Relaxed structures: BiNbBr8

In BiNbBr8, every Br atom was replaced by Cl or I. Each began in the structure of BiNbBr8, and the atoms and the lattice relaxed within its symmetry.

BiNbCl8 (C2/m), held on the lattice of BiNbBr8, relaxed in PBE+D3(BJ) (GPAW):
{"group": "C2/m", "cell": {"a": 12.081, "b": 8.04, "c": 8.85, "beta": 131.57}, "sites": [["Bi", "2b", 0, 0.5, 0], ["Cl", "4i", 0.219, 0, 0.6952], ["Cl", "4i", 0.2471, 0.5, 0.731], ["Cl", "8j", 0.029, 0.2146, 0.8366], ["Nb", "2a", 0, 0, 0]]}
